Crystal record: TaNb2MoP4 (P3m1)

This crystal was modelled from TaW2MoP4 (P3m1; itself made from MoP by substitution) by replacing W by Nb.

We optimised the atoms and lattice with plane-wave r2SCAN in our DFT code, keeping the symmetry. For comparison we relaxed it with PBEsol (our DFT code).

Computing times, on virtual CPUs of a shared AMD EPYC server
Method | k-points | One run
r2SCAN (our DFT code) | 12×12×3 | 55 s on 1 CPU
PBEsol (our DFT code) | 12×12×3 | 32 s on 1 CPU
mBEEF (VASP) | 12×12×3 | not given
SCAN (VASP) | 12×12×3 | not given
HISS (our DFT code) | 10×10×3 | 59 s on 4 CPUs
HSE06 (our DFT code) | 10×10×3 | 60 s on 4 CPUs
PBEsol+DMFT (w2dynamics) | 14×14×4 | not given
One run is the wall time to compute the 8-atom cell from scratch, at fixed geometry with those k-points, plus any analysis of its bands, orbitals and charges, which differs between methods. DMFT's k-points and times are for primitive cells, which can have fewer atoms, and one run covers its bands and all the iterations of its loop.

The formation energy's elemental references include orthorhombic P. The resistivity is only the part that phonons cause in a perfect, ordered crystal, by the Boltzmann equation with harmonic phonons and no thermal expansion. In tests, half of 74 compounds measured 1.1 to 2 times r2SCAN's value, or 1.2 to 2.1 times PBEsol's, in part from their defects. A quarter measured more, carbides often several times as much, and a few about a third less than was computed. Spin-orbit coupling is left out, and can matter with Ta: in tests with Ta, W, Re, Ir and Pt, leaving it out put the resistivity 4 to 36% low. The mean over directions is the inverse of the mean conductivity, and is near a polycrystal's value.

The crystal is trigonal (P3m1). Its primitive cell in fractional coordinates:
a, b, c = 3.305, 3.305, 13.136 Å; α, β, γ = 90°, 90°, 120°
P 0.3333 0.6667 0.1276
P 0.3333 0.6667 0.3801
P 0.3333 0.6667 0.6193
P 0.3333 0.6667 0.873
Mo 0 0 0.4997
Ta 0 0 0.2541
Nb 0 0 0.0004
Nb 0 0 0.7459

Formation energy (eV/atom): r2SCAN gives −0.969, PBEsol gives −0.988
Volume per atom (Å³): r2SCAN gives 15.54, PBEsol gives 15.17
Resistivity from phonons at 300 K (mean over directions), in μΩ cm: r2SCAN gives 28.8, PBEsol gives 26.1
Bulk modulus (GPa): PBEsol gives 212

It has no band gap in r2SCAN, and the states at the Fermi level are mainly Nb d, Mo d and Ta d. It has none in HISS or HSE06 either. Dynamical mean-field theory (PBEsol+DMFT in w2dynamics; U = 3.2 eV and J = 0.53 eV on Mo d; U = 3 eV and J = 0.48 eV on Nb d; a static U of 2 eV on P p) describes the paramagnet at 600 K. Such results depend on U and J, and some true Mott insulators stay metals. The paramagnet is a Fermi liquid. It has a mass enhancement of 1.1 and no large unscreened d moment.

At 0 K, r2SCAN finds no imaginary vibration in a supercell of 400 atoms.